Relaxed structures: HfTaMoSi6

In HfTaMoSi6, one Ta atom in 4 was replaced by W or Pb. All runs used one cell of 36 atoms, in which the atoms and the lattice relaxed.

W substituting for Ta in HfTaMoSi6 (P2), 1 in 4, relaxed in PBEsol (VASP):
36
Lattice="-6.5604 2.4308 -4.129 6.5604 2.4308 -4.129 0 -7.0867 -4.1178" pbc="T T T"
Hf -0.012 -3.431 -10.301
Si -4.358 -3.488 -8.905
Si 2.204 -3.488 -8.895
Si 0.029 -0.998 -8.896
Ta -2.163 -2.277 -8.259
Ta 4.397 -2.276 -8.24
Si -6.532 -3.555 -7.603
Si 0.031 -3.551 -7.586
Si -4.356 -1.065 -7.604
Si 2.202 -1.065 -7.594
Si 0.001 1.216 -7.607
Si 4.342 -4.655 -6.924
Si -2.225 -4.641 -6.92
Si -2.226 0.127 -6.93
Si 4.334 0.117 -6.917
Mo -4.394 -3.492 -6.185
Mo 2.198 -3.492 -6.185
Hf -0.019 -1.098 -6.182
Hf 6.549 -1.122 -6.198
Mo -4.387 1.259 -6.185
Mo 2.174 1.275 -6.197
Si -2.226 2.417 -5.465
Si 4.335 2.407 -5.452
Si -2.225 -2.343 -5.45
Si 4.342 -2.329 -5.446
Si 0.031 -3.433 -4.784
Si -4.36 -1.152 -4.776
Si 2.21 -1.146 -4.767
Si -6.559 1.318 -4.775
Si 0.021 1.331 -4.788
Ta -2.159 0.051 -4.126
W 4.389 0.051 -4.126
Si 0.021 -1.228 -3.464
Si 2.21 1.249 -3.485
Si -4.36 1.255 -3.477
Hf -0.019 1.2 -2.07

Pb substituting for Ta in HfTaMoSi6 (P2), 1 in 4, relaxed in PBEsol (VASP):
36
Lattice="-6.6835 2.4424 -4.1748 6.6835 2.4424 -4.1748 0 -7.1221 -4.1642" pbc="T T T"
Si 0.03 -1.117 -11.831
Si -4.458 -3.49 -9.004
Si 2.217 -3.504 -8.996
Si 0.03 -1.017 -9.027
Ta 4.458 -2.311 -8.358
Ta -2.226 -2.267 -8.325
Si 0.003 -3.572 -7.681
Si -4.466 -1.074 -7.688
Si 2.226 -1.087 -7.679
Si 0.242 1.204 -7.665
Si 4.412 0.099 -7.169
Si -2.278 -4.659 -6.986
Si 4.438 -4.561 -6.911
Si -2.34 -0.021 -6.875
Mo -4.462 -3.51 -6.254
Mo 2.172 -3.51 -6.254
Hf -6.677 -1.106 -6.253
Hf -0.055 -1.122 -6.287
Mo -4.436 1.335 -6.295
Hf 0.006 3.651 -6.266
Hf -0.055 -5.898 -6.221
Mo 2.248 1.21 -6.224
Si 4.438 -2.459 -5.597
Si 4.343 2.566 -5.644
Si -2.278 -2.361 -5.522
Si -2.271 2.446 -5.35
Si -4.4 -1.172 -4.883
Si 2.13 -1.16 -4.861
Si -6.441 1.341 -4.854
Si 0.003 1.308 -4.858
Si 0.003 -3.448 -4.827
Ta -2.226 0.051 -4.172
Pb 4.572 0.051 -4.172
Si 0.003 -1.206 -3.486
Si -4.4 1.274 -3.462
Si 2.13 1.262 -3.483
